Relaxed structures from a DFT study of interstitial Ag in C (Fd-3m)

They can include metastable forms and reference structures, such as a clean host or a free molecule. Learned potentials proposed many of the starting structures, and made any amorphous part.

A periodic cell (AgC280, charge +1), relaxed in r2SCAN:
281
Lattice="0 -7.1195 10.6792 -7.1195 -10.6792 0 10.6792 0 -7.1195" pbc="T T T"
C 3.963 -10.243 -6.715
C 9.323 -1.34 -6.691
C 3.089 -9.352 -5.805
C 4.892 -7.568 -5.785
C 6.669 -5.784 -5.787
C 8.442 -4.009 -5.79
C 8.437 -0.449 -5.796
C 2.202 -10.239 -4.907
C 3.972 -8.444 -4.911
C 5.779 -6.664 -4.897
C 7.559 -4.898 -4.896
C 5.78 -3.118 -4.897
C 9.325 -3.124 -4.901
C 7.553 -1.339 -4.9
C 3.077 -11.137 -4.018
C 1.318 -9.347 -4.01
C 4.798 -9.333 -4.032
C 3.085 -7.559 -4.014
C 6.678 -7.521 -3.982
C 4.879 -5.776 -4.008
C 6.667 -4.009 -4.006
C 4.894 -2.226 -4.006
C 8.438 -2.233 -4.01
C 6.667 -0.448 -4.009
C 2.203 -12.024 -3.118
C 0.434 -10.238 -3.118
C 3.938 -10.233 -3.113
C 2.2 -8.453 -3.119
C 0.44 -6.679 -3.116
C 7.588 -6.674 -3.105
C 3.94 -6.636 -3.126
C 2.216 -4.888 -3.115
C 5.776 -4.897 -3.115
C 4.006 -3.115 -3.117
C 7.554 -3.122 -3.117
C 5.781 -1.337 -3.117
C 5.737 -8.215 -3.019
C 3.089 -12.919 -2.227
C -2.225 -11.125 -2.226
C 1.319 -11.13 -2.227
C 4.799 -11.148 -2.211
C -0.452 -9.347 -2.227
C 3.074 -9.338 -2.218
C 1.317 -7.565 -2.226
C 4.78 -7.456 -2.21
C -0.447 -5.793 -2.218
C 3.078 -5.763 -2.23
C 6.659 -5.786 -2.21
C 1.347 -4.003 -2.212
C 4.885 -4.003 -2.225
C 8.443 -4.015 -2.227
C 3.12 -2.225 -2.223
C 6.668 -2.23 -2.228
C 6.582 -8.671 -1.544
C 2.21 -13.806 -1.335
C 0.436 -12.021 -1.337
C 3.971 -12.028 -1.318
C -1.336 -10.238 -1.336
C 2.202 -10.239 -1.331
C -3.116 -8.457 -1.334
C 0.434 -8.458 -1.335
C 3.947 -8.436 -1.319
C -1.339 -6.679 -1.332
C 2.199 -6.667 -1.336
C 5.669 -6.599 -1.314
C 0.44 -4.894 -1.333
C 3.971 -4.876 -1.338
C 7.553 -4.905 -1.337
C 2.224 -3.116 -1.335
C 5.781 -3.119 -1.338
C 4.007 -1.338 -1.337
C 5.742 -10.132 -1.093
C 3.107 -14.694 -0.45
C -4.007 -11.13 -0.453
C 6.429 -7.595 -0.476
C 8.439 -5.819 -0.473
C 3.099 -4.004 -0.454
C 1.325 -2.232 -0.46
C 1.323 -12.914 -0.445
C 4.89 -12.904 -0.443
C -0.447 -11.129 -0.448
C 3.081 -11.133 -0.431
C -2.225 -9.349 -0.446
C 1.324 -9.347 -0.446
C -4.007 -7.569 -0.443
C -0.452 -7.567 -0.443
C 3.08 -7.552 -0.437
C -2.229 -5.788 -0.444
C 1.32 -5.784 -0.446
C 4.84 -5.738 -0.43
C -0.452 -4.005 -0.448
C 6.666 -4.011 -0.445
C 4.893 -2.23 -0.449
C 4.779 -9.328 -0.335
C 0.438 -13.804 0.442
C 3.999 -13.801 0.444
C -1.332 -12.019 0.442
C 2.209 -12.027 0.448
C -3.111 -10.242 0.44
C 0.449 -10.239 0.438
C -4.897 -8.46 0.445
C -1.335 -8.461 0.447
C 2.211 -8.451 0.447
C -3.118 -6.678 0.448
C 0.439 -6.675 0.443
C 7.531 -6.741 0.376
C -1.341 -4.894 0.441
C 2.21 -4.896 0.44
C 5.767 -4.891 0.445
C 9.332 -4.916 0.434
C 0.433 -3.119 0.437
C 3.999 -3.136 0.423
C 2.209 -1.353 0.414
C 5.779 -12.016 0.46
C 3.94 -10.245 0.488
C 5.668 -8.431 0.522
C 3.97 -6.657 0.458
C 1.327 -14.701 1.324
C -0.444 -12.91 1.334
C 3.109 -12.914 1.333
C -5.856 -11.148 1.26
C -2.218 -11.127 1.331
C 1.333 -11.132 1.336
C 4.877 -11.129 1.347
C -4.006 -9.366 1.328
C -0.421 -9.346 1.32
C 6.657 -9.329 1.336
C -2.224 -7.567 1.342
C 1.344 -7.559 1.325
C 8.434 -7.591 1.295
C -0.449 -5.78 1.326
C 3.099 -5.774 1.339
C 6.652 -5.813 1.306
C 10.227 -5.794 1.323
C 1.321 -4.014 1.323
C 4.89 -4.004 1.336
C 3.108 -2.268 1.288
C -0.473 -2.235 1.319
C 3.081 -9.346 1.36
C 4.84 -7.546 1.382
C -4.966 -10.3 2.099
C 3.999 -15.58 2.217
C -1.334 -13.798 2.223
C 2.223 -13.809 2.218
C -3.102 -12.068 2.17
C -6.716 -12.033 2.203
C 0.456 -12.025 2.222
C 3.999 -12.024 2.229
C -1.286 -10.238 2.214
C 2.218 -10.239 2.234
C 5.775 -10.235 2.225
C 7.55 -8.457 2.214
C 0.485 -8.445 2.204
C -1.32 -6.665 2.219
C 2.225 -6.665 2.227
C 5.765 -6.672 2.231
C 9.32 -6.686 2.193
C 0.438 -4.895 2.221
C 4 -4.89 2.225
C 7.554 -4.916 2.202
C 2.209 -3.141 2.205
C -3.102 -8.465 2.256
C 3.974 -8.45 2.25
C -4.177 -11.382 2.856
C 1.32 -16.476 3.094
C -0.448 -14.696 3.103
C 3.111 -14.694 3.108
C -5.854 -12.972 3.091
C -2.217 -12.906 3.115
C 1.342 -12.917 3.109
C 4.892 -12.911 3.115
C -0.409 -11.132 3.111
C 3.115 -11.131 3.117
C 6.668 -11.126 3.112
C -2.029 -9.272 3.104
C 1.355 -9.344 3.115
C 4.885 -9.343 3.118
C 8.441 -9.348 3.104
C 3.107 -7.557 3.128
C 6.663 -7.564 3.109
C -0.343 -7.509 3.075
C -2.221 -5.782 3.117
C 1.354 -5.763 3.114
C 4.89 -5.777 3.118
C -0.468 -4.02 3.111
C 3.115 -4.001 3.111
C -4.964 -12.135 3.942
C -1.143 -8.36 3.931
C -1.338 -15.573 4.002
C 2.212 -15.584 3.988
C -3.108 -13.792 4
C 0.453 -13.812 3.995
C 4.004 -13.803 4.001
C -1.285 -12.028 4.003
C 2.236 -12.028 4.002
C 5.78 -12.016 4.002
C 0.493 -10.241 4.004
C 4.005 -10.238 4.005
C 7.554 -10.237 3.999
C 5.778 -8.455 4.002
C 2.236 -8.449 4.012
C 4.005 -6.668 4.009
C 7.552 -6.678 3.995
C 0.493 -6.642 3.998
C -1.34 -4.901 4.003
C 2.235 -4.882 4.003
C 0.408 -3.145 3.998
Ag -4.21 -10.098 4.135
C -2.453 -9.897 4.344
C -2.092 -7.571 4.823
C -0.452 -16.465 4.889
C -2.222 -14.68 4.892
C 1.331 -14.695 4.883
C -4.004 -12.905 4.877
C -0.418 -12.925 4.89
C 3.117 -12.914 4.891
C 1.364 -11.138 4.896
C 4.892 -11.126 4.892
C -0.326 -9.339 4.905
C 3.123 -9.344 4.897
C 6.666 -9.347 4.891
C 4.894 -7.562 4.894
C 1.366 -7.549 4.899
C -0.426 -5.778 4.889
C 3.122 -5.774 4.897
C 1.333 -4.003 4.892
C -2.029 -11.137 4.969
C -2.686 -8.829 5.413
C -3.111 -15.567 5.784
C 0.436 -15.577 5.778
C -4.894 -13.788 5.784
C -1.332 -13.793 5.78
C 2.219 -13.805 5.775
C -3.101 -11.981 5.778
C 0.487 -12.043 5.791
C 4.002 -12.014 5.78
C 2.243 -10.237 5.787
C 4.009 -8.453 5.785
C 0.501 -8.445 5.795
C -1.304 -6.684 5.772
C 2.242 -6.664 5.787
C 5.781 -6.674 5.782
C 0.451 -4.893 5.784
C -1.144 -10.311 5.88
C -2.225 -16.461 6.674
C -4.004 -14.679 6.674
C -0.45 -14.685 6.672
C -2.222 -12.896 6.675
C 1.347 -12.92 6.672
C -0.342 -11.168 6.727
C -4 -11.101 6.722
C 3.118 -11.125 6.675
C -2.091 -9.418 6.669
C 1.368 -9.344 6.687
C -0.419 -7.567 6.671
C 3.125 -7.56 6.677
C 1.342 -5.782 6.674
C -3.111 -17.352 7.565
C -4.893 -15.572 7.563
C -1.338 -15.574 7.564
C -3.115 -13.79 7.565
C -1.317 -12.021 7.577
C -3.09 -10.225 7.57
C 0.489 -10.241 7.592
C -1.307 -8.466 7.552
C 2.241 -8.452 7.569
C 0.453 -6.675 7.561
C -4.004 -16.464 8.453
C -5.788 -14.688 8.452
C -2.228 -14.684 8.455
C -4.008 -12.907 8.46
C -2.216 -11.123 8.462
C -0.43 -9.349 8.456
C 1.339 -7.566 8.451
C -4.895 -17.356 9.34
C -4.898 -13.8 9.346
C -3.117 -12.016 9.345
C -1.333 -10.234 9.344
C 0.441 -8.457 9.336
C -5.794 -16.47 10.224
C -0.476 -7.571 10.203

A periodic cell (AgC280, charge -1), relaxed in r2SCAN:
281
Lattice="0 -7.1195 10.6792 -7.1195 -10.6792 0 10.6792 0 -7.1195" pbc="T T T"
C 9.357 -1.382 -6.742
C 3.358 -9.482 -5.97
C 4.926 -7.571 -5.781
C 6.678 -5.776 -5.776
C 8.454 -3.995 -5.783
C 2.393 -10.349 -5.187
C 4.096 -8.493 -4.895
C 5.8 -6.669 -4.886
C 7.568 -4.885 -4.891
C 5.794 -3.107 -4.897
C 9.348 -3.105 -4.899
C 7.589 -1.316 -4.917
C 1.782 -9.173 -4.813
C 3.128 -11.111 -4.058
C 4.933 -9.353 -4
C 6.683 -7.559 -3.996
C 4.918 -5.775 -3.986
C 6.684 -3.992 -4.002
C 4.901 -2.22 -4.011
C 8.459 -2.206 -4.015
C 6.697 -0.403 -4.026
C 3.214 -7.544 -3.892
C 1.266 -9.133 -3.589
C 2.218 -11.982 -3.136
C 3.991 -10.205 -3.129
C 5.8 -8.448 -3.101
C 4.059 -6.657 -3.054
C 7.571 -6.669 -3.109
C 2.227 -4.903 -3.111
C 5.801 -4.883 -3.109
C 4.014 -3.115 -3.117
C 7.572 -3.099 -3.119
C 5.804 -1.315 -3.126
C 0.427 -10.191 -3.034
C 0.397 -6.608 -3.031
C 2.246 -8.332 -2.91
C 3.109 -12.883 -2.236
C -2.215 -11.114 -2.233
C 1.33 -11.111 -2.2
C 4.875 -11.107 -2.232
C -0.491 -9.314 -2.167
C 3.129 -9.312 -2.162
C 4.924 -7.555 -2.189
C 3.123 -5.768 -2.196
C 6.686 -5.778 -2.218
C -0.462 -5.723 -2.171
C 1.335 -4.004 -2.225
C 4.904 -3.998 -2.222
C 8.458 -3.994 -2.227
C 3.124 -2.227 -2.234
C 6.683 -2.212 -2.228
C 1.325 -7.469 -2.108
C 2.224 -13.782 -1.34
C 0.448 -12.01 -1.324
C 3.993 -12 -1.338
C -1.352 -10.22 -1.309
C 2.225 -10.222 -1.306
C 5.763 -10.216 -1.334
C 7.567 -8.452 -1.333
C -3.141 -8.447 -1.31
C 0.426 -8.422 -1.283
C 4.021 -8.44 -1.295
C -1.357 -6.654 -1.304
C 5.803 -6.67 -1.317
C 2.218 -6.616 -1.268
C 0.435 -4.86 -1.304
C 4.012 -4.883 -1.325
C 7.572 -4.889 -1.334
C 2.233 -3.118 -1.345
C 5.795 -3.109 -1.338
C 4.022 -1.337 -1.348
C 3.115 -14.678 -0.452
C -3.98 -11.133 -0.461
C 1.349 -2.235 -0.459
C 4.904 -2.224 -0.451
C 1.333 -12.902 -0.438
C 4.881 -12.895 -0.449
C -0.449 -11.118 -0.435
C 3.108 -11.118 -0.432
C -2.239 -9.338 -0.426
C 1.325 -9.332 -0.419
C 4.892 -9.334 -0.429
C -4.012 -7.561 -0.433
C 6.684 -7.562 -0.438
C -0.463 -7.544 -0.412
C 3.112 -7.545 -0.417
C -2.237 -5.771 -0.43
C 4.9 -5.781 -0.438
C 8.46 -5.784 -0.448
C 1.326 -5.745 -0.409
C -0.448 -3.987 -0.436
C 3.116 -3.998 -0.446
C 6.68 -4.002 -0.445
C -6.523 -10.32 0.334
C 0.448 -13.796 0.448
C 4.002 -13.791 0.439
C -1.332 -12.014 0.447
C 5.763 -12.004 0.446
C -3.11 -10.238 0.45
C -4.875 -8.461 0.439
C 5.784 -8.455 0.447
C 7.573 -6.676 0.443
C 5.788 -4.894 0.444
C 9.35 -4.896 0.437
C 0.45 -3.111 0.444
C 4.009 -3.118 0.435
C 2.263 -1.363 0.43
C 2.221 -12.014 0.455
C 0.439 -10.231 0.459
C 3.997 -10.23 0.457
C -1.346 -8.445 0.463
C 2.218 -8.446 0.464
C -3.12 -6.666 0.456
C 0.434 -6.657 0.467
C 4 -6.668 0.454
C -1.34 -4.882 0.454
C 2.215 -4.876 0.456
C 1.338 -14.69 1.335
C -3.989 -12.916 1.327
C -0.451 -12.909 1.335
C 3.107 -12.908 1.342
C -5.721 -11.165 1.304
C -2.224 -11.127 1.338
C 1.326 -11.129 1.346
C 4.881 -11.123 1.341
C 6.669 -9.355 1.32
C -3.993 -9.349 1.337
C -0.453 -9.341 1.345
C 3.106 -9.345 1.347
C -2.23 -7.557 1.347
C 1.323 -7.558 1.347
C 4.888 -7.567 1.33
C 8.463 -7.579 1.315
C -0.452 -5.772 1.348
C 3.094 -5.777 1.329
C 6.678 -5.788 1.332
C 10.253 -5.793 1.309
C 1.333 -3.994 1.34
C 4.88 -4.008 1.318
C -0.436 -2.23 1.317
C 4.055 -15.582 2.175
C -1.361 -13.802 2.204
C 2.226 -13.812 2.231
C -6.652 -12.024 2.205
C -3.114 -12.019 2.224
C 0.439 -12.025 2.234
C 3.997 -12.02 2.232
C -4.869 -10.249 2.221
C -1.338 -10.234 2.23
C 2.216 -10.244 2.235
C 5.777 -10.239 2.223
C -3.112 -8.451 2.231
C 0.437 -8.455 2.233
C 3.997 -8.458 2.228
C 7.562 -8.483 2.187
C -1.339 -6.667 2.234
C 2.212 -6.673 2.227
C 5.772 -6.685 2.201
C 9.364 -6.694 2.192
C 0.44 -4.885 2.23
C 3.97 -4.898 2.197
C 7.57 -4.895 2.226
C 2.223 -3.112 2.222
C 1.365 -16.482 3.085
C -0.494 -14.687 3.088
C 3.187 -14.698 3.057
C -5.783 -12.901 3.106
C -2.241 -12.904 3.112
C 1.311 -12.944 3.148
C 4.901 -12.904 3.118
C -4.001 -11.126 3.113
C -0.458 -11.127 3.12
C 3.103 -11.144 3.126
C 6.67 -11.121 3.116
C 1.325 -9.353 3.12
C 4.886 -9.355 3.113
C 8.458 -9.369 3.077
C -2.228 -9.341 3.118
C -0.45 -7.562 3.12
C 3.098 -7.572 3.114
C 6.675 -7.607 3.055
C -2.224 -5.776 3.12
C 1.327 -5.781 3.116
C 4.835 -5.791 3.063
C -0.447 -3.994 3.115
C 3.099 -4.003 3.106
C 2.448 -15.67 3.887
C -1.412 -15.622 3.934
C 7.542 -6.733 3.927
C -3.14 -13.79 3.999
C 0.311 -13.765 3.979
C 4.035 -13.803 3.998
C -4.908 -12.004 3.999
C -1.374 -11.99 4.01
C 2.215 -12.048 4.024
C 5.788 -12.011 4.008
C -3.125 -10.224 4.007
C 0.438 -10.247 4.008
C 3.996 -10.248 4.007
C 7.566 -10.233 3.997
C -1.336 -8.455 4.007
C 2.214 -8.466 4.003
C 5.777 -8.469 3.991
C 0.441 -6.674 4.005
C 3.979 -6.686 3.992
C -1.334 -4.886 4.005
C 2.215 -4.892 4.001
C 0.44 -3.103 4
C -0.635 -16.675 4.68
C 8.478 -7.626 4.782
C -2.27 -14.679 4.887
C -4.03 -12.89 4.89
C -0.513 -12.875 4.893
C 3.151 -12.918 4.908
C -2.254 -11.105 4.894
C 1.326 -11.148 4.901
C 4.901 -11.121 4.899
C -0.448 -9.351 4.894
C 3.099 -9.365 4.894
C -4.007 -9.335 4.9
C 6.679 -9.337 4.886
C -2.222 -7.562 4.896
C 1.33 -7.57 4.89
C 4.855 -7.602 4.892
C -0.446 -5.781 4.893
C 3.103 -5.787 4.887
C 1.326 -3.997 4.89
C 2.023 -15.076 5.109
Ag 0.265 -15.213 5.567
C 5.752 -6.703 5.741
C -3.13 -15.57 5.777
C -4.909 -13.785 5.78
C 2.373 -13.836 5.843
C -1.453 -13.711 5.833
C -3.169 -11.976 5.785
C 0.431 -12.035 5.782
C 4.024 -12.013 5.791
C 2.217 -10.254 5.781
C -1.343 -10.236 5.781
C 0.445 -8.462 5.777
C 3.985 -8.479 5.773
C -1.331 -6.674 5.782
C 2.222 -6.679 5.775
C 0.443 -4.891 5.778
C -2.231 -16.454 6.664
C -4.017 -14.677 6.667
C 1.331 -12.931 6.68
C -2.312 -12.84 6.681
C -4.039 -11.104 6.669
C -0.453 -11.131 6.673
C 3.119 -11.131 6.675
C 1.336 -9.356 6.665
C -2.227 -9.347 6.668
C -0.44 -7.571 6.663
C 3.115 -7.571 6.662
C 1.338 -5.786 6.661
C -0.713 -14.447 6.93
C -3.104 -17.351 7.546
C -4.886 -15.572 7.546
C -1.33 -8.463 7.549
C 2.232 -8.463 7.548
C 0.456 -6.682 7.544
C -1.41 -15.534 7.632
C -3.157 -13.774 7.577
C -1.363 -11.99 7.573
C -3.131 -10.233 7.554
C 0.444 -10.245 7.553
C -3.989 -16.465 8.433
C -5.766 -14.684 8.429
C -2.239 -11.116 8.449
C -0.439 -9.359 8.433
C 1.352 -7.576 8.428
C -2.287 -14.672 8.507
C -4.028 -12.893 8.46
C -4.851 -17.364 9.302
C -4.898 -13.79 9.345
C -3.126 -12.007 9.347
C -1.338 -10.242 9.327
C 0.463 -8.479 9.306
C -5.711 -16.486 10.172
C -0.405 -7.604 10.177

A periodic cell (AgC280, net moment 1 μB), relaxed in r2SCAN:
281
Lattice="0 -7.1195 10.6792 -7.1195 -10.6792 0 10.6792 0 -7.1195" pbc="T T T"
C 3.952 -10.258 -6.734
C 9.319 -1.346 -6.697
C 3.072 -9.359 -5.825
C 4.898 -7.585 -5.774
C 6.671 -5.79 -5.78
C 8.441 -4.013 -5.793
C 8.43 -0.455 -5.802
C 2.191 -10.251 -4.915
C 3.971 -8.479 -4.924
C 5.786 -6.672 -4.874
C 7.564 -4.898 -4.895
C 5.78 -3.121 -4.897
C 9.322 -3.131 -4.905
C 7.548 -1.345 -4.903
C 4.699 -9.512 -4.174
C 3.047 -11.174 -4.025
C 1.318 -9.353 -4.014
C 3.104 -7.579 -4.013
C 4.885 -5.781 -4
C 6.667 -4.011 -4.004
C 4.894 -2.228 -4.007
C 8.428 -2.244 -4.012
C 6.665 -0.45 -4.01
C 6.718 -7.471 -3.943
C 3.914 -10.284 -3.153
C 2.187 -12.044 -3.125
C 0.434 -10.241 -3.12
C 2.209 -8.461 -3.123
C 0.444 -6.684 -3.119
C 3.962 -6.651 -3.12
C 7.634 -6.632 -3.101
C 2.221 -4.897 -3.117
C 5.78 -4.894 -3.108
C 4.007 -3.116 -3.117
C 7.551 -3.125 -3.116
C 5.781 -1.338 -3.117
C 5.943 -8.037 -2.783
C 3.091 -12.919 -2.229
C -2.225 -11.126 -2.226
C 1.318 -11.134 -2.23
C 4.824 -11.148 -2.228
C -0.451 -9.349 -2.228
C 3.09 -9.349 -2.238
C 1.324 -7.571 -2.229
C 4.804 -7.433 -2.167
C -0.446 -5.797 -2.222
C 3.088 -5.771 -2.229
C 6.672 -5.76 -2.191
C 1.348 -4.011 -2.22
C 4.887 -4.001 -2.221
C 8.449 -4.007 -2.223
C 3.12 -2.228 -2.226
C 6.667 -2.229 -2.226
C 6.638 -8.544 -1.529
C 2.214 -13.801 -1.334
C 0.436 -12.02 -1.335
C 3.978 -12.024 -1.327
C -1.337 -10.238 -1.336
C 2.211 -10.24 -1.339
C -3.116 -8.458 -1.335
C 0.438 -8.46 -1.338
C 3.964 -8.44 -1.324
C -1.338 -6.682 -1.334
C 2.206 -6.672 -1.338
C 5.669 -6.553 -1.256
C 0.441 -4.901 -1.338
C 3.971 -4.871 -1.332
C 7.56 -4.889 -1.327
C 2.221 -3.124 -1.343
C 5.78 -3.114 -1.333
C 4.006 -1.339 -1.339
C 5.747 -10.141 -1.158
C -4.011 -11.136 -0.458
C 1.329 -9.348 -0.45
C 8.444 -5.81 -0.466
C -0.453 -4.012 -0.454
C 3.097 -4.002 -0.454
C 1.324 -2.248 -0.476
C 3.11 -14.69 -0.449
C 1.326 -12.91 -0.443
C 4.891 -12.901 -0.447
C -0.449 -11.128 -0.445
C 3.09 -11.132 -0.438
C -2.227 -9.35 -0.446
C 4.803 -9.332 -0.359
C -4.008 -7.571 -0.445
C -0.45 -7.57 -0.445
C 3.087 -7.556 -0.44
C 6.451 -7.542 -0.424
C -2.23 -5.79 -0.447
C 1.323 -5.787 -0.449
C 4.837 -5.709 -0.403
C 6.669 -3.998 -0.436
C 4.891 -2.227 -0.446
C 0.439 -13.795 0.448
C 4.002 -13.798 0.443
C -1.337 -12.014 0.448
C 2.214 -12.023 0.447
C 5.781 -12.009 0.447
C -3.117 -10.243 0.441
C 0.449 -10.238 0.439
C -4.9 -8.466 0.442
C -1.335 -8.461 0.447
C 2.216 -8.452 0.444
C -3.118 -6.681 0.449
C 0.442 -6.676 0.44
C 7.531 -6.721 0.395
C -1.341 -4.899 0.437
C 2.21 -4.896 0.44
C 9.335 -4.911 0.436
C 0.43 -3.128 0.429
C 3.996 -3.131 0.429
C 2.202 -1.377 0.392
C 3.953 -10.241 0.477
C 5.678 -8.428 0.522
C 3.97 -6.654 0.464
C 5.767 -4.87 0.463
C -5.871 -11.198 1.209
C 1.328 -14.695 1.327
C -0.445 -12.903 1.339
C 3.112 -12.911 1.333
C -2.227 -11.124 1.34
C 1.334 -11.13 1.336
C 4.882 -11.127 1.34
C -4.028 -9.378 1.315
C -0.424 -9.346 1.324
C 6.66 -9.328 1.33
C -2.223 -7.566 1.342
C 1.346 -7.561 1.323
C 8.434 -7.586 1.296
C -0.446 -5.781 1.324
C 3.098 -5.773 1.343
C 6.654 -5.797 1.319
C 10.227 -5.793 1.322
C 1.321 -4.014 1.323
C 4.89 -3.992 1.346
C 3.107 -2.264 1.293
C -0.48 -2.249 1.312
C 3.088 -9.346 1.354
C 4.84 -7.548 1.383
C -5.023 -10.366 2.041
C 3.999 -15.581 2.214
C -1.337 -13.787 2.231
C 2.225 -13.806 2.219
C -6.727 -12.055 2.19
C -3.12 -12.056 2.186
C 0.455 -12.021 2.225
C 4.004 -12.024 2.228
C -1.294 -10.235 2.224
C 2.223 -10.239 2.232
C 5.777 -10.236 2.221
C 3.975 -8.45 2.249
C 7.55 -8.457 2.211
C 0.486 -8.446 2.203
C -1.313 -6.663 2.219
C 2.225 -6.665 2.228
C 5.765 -6.669 2.232
C 9.316 -6.687 2.189
C 0.441 -4.894 2.22
C 4 -4.886 2.229
C 7.551 -4.907 2.208
C 2.209 -3.136 2.209
C -3.1 -8.457 2.263
C -4.19 -11.363 2.891
C 1.314 -16.475 3.09
C -0.449 -14.689 3.108
C 3.111 -14.696 3.108
C -5.846 -12.962 3.097
C -2.221 -12.897 3.118
C 1.343 -12.915 3.111
C 4.894 -12.915 3.117
C -0.414 -11.129 3.116
C 3.118 -11.133 3.116
C 6.668 -11.129 3.11
C 8.439 -9.351 3.1
C -2.043 -9.279 3.124
C 1.357 -9.345 3.113
C 4.886 -9.345 3.116
C 3.107 -7.558 3.128
C 6.661 -7.565 3.107
C -0.342 -7.514 3.075
C -2.195 -5.761 3.12
C 1.354 -5.763 3.114
C 4.889 -5.775 3.12
C -0.459 -4.013 3.111
C 3.115 -3.997 3.113
Ag -4.321 -9.834 3.945
C -1.142 -8.37 3.934
C -1.339 -15.57 4.004
C 2.203 -15.589 3.979
C -3.112 -13.784 4.002
C 0.452 -13.807 3.999
C 4.01 -13.81 4.007
C -4.959 -12.099 3.959
C -1.298 -12.017 4.007
C 2.239 -12.03 4.003
C 5.783 -12.021 4.004
C 0.494 -10.242 4.004
C 4.007 -10.24 4.005
C 7.553 -10.24 3.996
C 5.777 -8.457 4.001
C 2.237 -8.45 4.011
C 4.004 -6.668 4.009
C 7.548 -6.68 3.991
C 0.494 -6.643 3.998
C -1.324 -4.887 4.004
C 2.235 -4.88 4.004
C 0.415 -3.139 3.997
C -2.54 -9.904 4.363
C -2.064 -7.564 4.828
C -0.453 -16.465 4.888
C -2.224 -14.677 4.893
C 1.332 -14.698 4.883
C -4.006 -12.892 4.877
C -0.423 -12.919 4.891
C 3.123 -12.92 4.893
C 1.366 -11.141 4.895
C 4.893 -11.131 4.894
C 6.664 -9.35 4.888
C -0.329 -9.343 4.902
C 3.124 -9.347 4.896
C 1.366 -7.55 4.899
C 4.893 -7.564 4.893
C -0.418 -5.772 4.892
C 3.122 -5.773 4.897
C 1.336 -3.999 4.892
C -2.063 -11.128 4.965
C -2.672 -8.816 5.43
C -3.111 -15.566 5.784
C 0.437 -15.579 5.777
C -4.892 -13.782 5.781
C -1.333 -13.791 5.78
C 2.229 -13.815 5.777
C -3.104 -11.977 5.771
C 0.489 -12.046 5.79
C 4.006 -12.02 5.784
C 2.244 -10.24 5.786
C 4.009 -8.455 5.784
C 0.5 -8.448 5.793
C -1.293 -6.678 5.777
C 2.242 -6.665 5.787
C 5.78 -6.675 5.781
C 0.456 -4.888 5.785
C -1.152 -10.312 5.87
C -2.225 -16.461 6.673
C -4.003 -14.677 6.672
C -0.449 -14.686 6.67
C -2.224 -12.895 6.671
C 1.352 -12.927 6.67
C -0.345 -11.17 6.718
C -4 -11.089 6.691
C 3.121 -11.129 6.674
C -2.083 -9.414 6.668
C 1.368 -9.347 6.684
C -0.414 -7.565 6.673
C 3.125 -7.561 6.676
C 1.344 -5.78 6.674
C -3.111 -17.353 7.564
C -4.891 -15.571 7.562
C -1.337 -15.575 7.562
C -3.114 -13.789 7.562
C -1.317 -12.023 7.571
C -3.091 -10.221 7.556
C 0.487 -10.247 7.585
C -1.306 -8.465 7.552
C 2.241 -8.455 7.566
C 0.456 -6.675 7.561
C 1.339 -7.568 8.449
C -4.004 -16.464 8.452
C -5.787 -14.687 8.451
C -2.228 -14.685 8.453
C -4.008 -12.904 8.453
C -2.218 -11.124 8.453
C -0.43 -9.352 8.45
C -4.896 -17.359 9.337
C -4.896 -13.799 9.344
C -3.117 -12.016 9.34
C -1.335 -10.238 9.338
C 0.439 -8.464 9.328
C -5.799 -16.475 10.218
C -0.483 -7.576 10.191
